Relaxed structures: TiMoTe4

One point defect at a time was put into TiMoTe4: Mo vacancy; Te-on-Mo antisite; O interstitial. The perfect cell has 24 atoms. Its lattice was held, and the atoms relaxed.

A neutral Mo vacancy in TiMoTe4 (P-6m2), 24-atom cell, relaxed in rev-vdW-DF2 (VASP):
{"group": "P-6m2", "cell": {"a": 7.247, "c": 13.77}, "sites": [["Mo", "3k", 0.0114, 0.5057, 0.5], ["Te", "2g", 0, 0, 0.1311], ["Te", "2h", "1/3", "2/3", 0.3666], ["Te", "6n", 0.3302, 0.1651, 0.3753], ["Te", "6n", 0.5002, 0.0003, 0.1315], ["Ti", "1c", "1/3", "2/3", 0], ["Ti", "3j", 0.3333, 0.1666, 0]]}

A neutral Te-on-Mo antisite in TiMoTe4 (P-6m2), 24-atom cell, relaxed in rev-vdW-DF2 (VASP):
{"group": "Amm2", "cell": {"a": 13.77, "b": 7.247, "c": 12.552}, "sites": [["Mo", "2a", 0, 0, 0.7001], ["Mo", "4d", 0, 0.1987, 0.9251], ["Te", "2a", 0, 0, 0.1146], ["Te", "4c", 0.1138, 0, 0.5133], ["Te", "4c", 0.1686, 0, 0.9694], ["Te", "4c", 0.3665, 0, 0.6698], ["Te", "4c", 0.3691, 0, 0.1675], ["Te", "8f", 0.1338, 0.2464, 0.7667], ["Te", "8f", 0.3714, 0.2452, 0.419], ["Ti", "2b", 0.5, 0, 0.0015], ["Ti", "2b", 0.5, 0, 0.5062], ["Ti", "4e", 0.5, 0.2495, 0.7506]]}

A neutral O interstitial in TiMoTe4 (P-6m2), 24-atom cell, relaxed in rev-vdW-DF2 (VASP):
25
Lattice="7.2468 0 0 -3.6234 6.2759 0 0 0 13.7705" pbc="T T T"
Ti 3.401 0.076 0.032
Ti 1.74 2.953 0.032
O 1.559 0.931 0.374
Te 1.978 5.356 1.658
Te 3.685 2.158 1.909
Te -0.105 2.532 2.055
Te -1.51 4.965 2.055
Te 7.204 0.006 5.147
Te 3.581 0.006 5.156
Te 1.769 3.144 5.156
Te 5.359 3.125 5.191
Mo -0.045 2.092 6.933
Mo 3.555 2.083 6.95
Mo -1.86 5.237 6.933
Mo 1.764 5.233 6.934
Te 7.196 0.002 8.71
Te 1.752 3.143 8.718
Te 5.38 3.137 8.704
Te -0.052 6.268 8.718
Te -0.158 2.103 11.827
Te -1.908 5.133 11.827
Te 3.57 2.092 11.879
Te 1.611 5.145 11.995
Ti 0.043 0.056 13.554
Ti 5.342 3.115 13.696
